Relaxed structures: W2Mo5

A uniaxial stress strained W2Mo5 along [001]. Positive strain is tensile. Indices refer to the conventional cell of the ordered crystal (C2/m). On the cubic axes of the simpler crystal in which Mo and W aren't told apart, [001] is of the type <311>. The atoms and the rest of the lattice relaxed, so that the only stress is the imposed one.

W2Mo5 (C2/m), relaxed in WC (SIESTA):
{"group": "C2/m", "cell": {"a": 9.451, "b": 4.447, "c": 5.22, "beta": 95.69}, "sites": [["Mo", "2a", 0, 0, 0], ["Mo", "4i", 0.0717, 0.5, 0.2856], ["Mo", "4i", 0.1426, 0, 0.5717], ["W", "4i", 0.2139, 0.5, 0.8568]]}

W2Mo5 (C2/m), -0.5% uniaxial strain along [001], relaxed in PBEsol (VASP):
{"group": "C2/m", "cell": {"a": 9.435, "b": 4.441, "c": 5.178, "beta": 95.6}, "sites": [["Mo", "2a", 0, 0, 0], ["Mo", "4i", 0.0717, 0.5, 0.2858], ["Mo", "4i", 0.1426, 0, 0.5718], ["W", "4i", 0.2139, 0.5, 0.8568]]}

W2Mo5 (C2/m), -0.5% uniaxial strain along [001], relaxed in WC (SIESTA):
{"group": "C2/m", "cell": {"a": 9.464, "b": 4.454, "c": 5.194, "beta": 95.59}, "sites": [["Mo", "2a", 0, 0, 0], ["Mo", "4i", 0.0717, 0.5, 0.2856], ["Mo", "4i", 0.1426, 0, 0.5718], ["W", "4i", 0.2139, 0.5, 0.8568]]}

W2Mo5 (C2/m), -1% uniaxial strain along [001], relaxed in PBEsol (VASP):
{"group": "C2/m", "cell": {"a": 9.45, "b": 4.448, "c": 5.152, "beta": 95.52}, "sites": [["Mo", "2a", 0, 0, 0], ["Mo", "4i", 0.0717, 0.5, 0.2858], ["Mo", "4i", 0.1426, 0, 0.5718], ["W", "4i", 0.2139, 0.5, 0.8568]]}

W2Mo5 (C2/m), -1% uniaxial strain along [001], relaxed in WC (SIESTA):
{"group": "C2/m", "cell": {"a": 9.478, "b": 4.461, "c": 5.167, "beta": 95.5}, "sites": [["Mo", "2a", 0, 0, 0], ["Mo", "4i", 0.0717, 0.5, 0.2857], ["Mo", "4i", 0.1426, 0, 0.5718], ["W", "4i", 0.2139, 0.5, 0.8568]]}

W2Mo5 (C2/m), -1.5% uniaxial strain along [001], relaxed in PBEsol (VASP):
{"group": "C2/m", "cell": {"a": 9.465, "b": 4.455, "c": 5.126, "beta": 95.43}, "sites": [["Mo", "2a", 0, 0, 0], ["Mo", "4i", 0.0717, 0.5, 0.2859], ["Mo", "4i", 0.1426, 0, 0.5719], ["W", "4i", 0.214, 0.5, 0.8568]]}

W2Mo5 (C2/m), -1.5% uniaxial strain along [001], relaxed in WC (SIESTA):
{"group": "C2/m", "cell": {"a": 9.493, "b": 4.468, "c": 5.141, "beta": 95.41}, "sites": [["Mo", "2a", 0, 0, 0], ["Mo", "4i", 0.0717, 0.5, 0.2857], ["Mo", "4i", 0.1426, 0, 0.5719], ["W", "4i", 0.214, 0.5, 0.8568]]}

W2Mo5 (C2/m), -1.5% uniaxial strain along [001], other dimensions held, relaxed in PBEsol (VASP):
{"group": "C2/m", "cell": {"a": 9.42, "b": 4.435, "c": 5.126, "beta": 95.6}, "sites": [["Mo", "2a", 0, 0, 0], ["Mo", "4i", 0.0717, 0.5, 0.2859], ["Mo", "4i", 0.1426, 0, 0.5718], ["W", "4i", 0.2139, 0.5, 0.8567]]}

W2Mo5 (C2/m), -1.5% uniaxial strain along [001], other dimensions held, relaxed in WC (SIESTA):
{"group": "C2/m", "cell": {"a": 9.449, "b": 4.447, "c": 5.141, "beta": 95.6}, "sites": [["Mo", "2a", 0, 0, 0], ["Mo", "4i", 0.0717, 0.5, 0.2858], ["Mo", "4i", 0.1426, 0, 0.5718], ["W", "4i", 0.2139, 0.5, 0.8567]]}
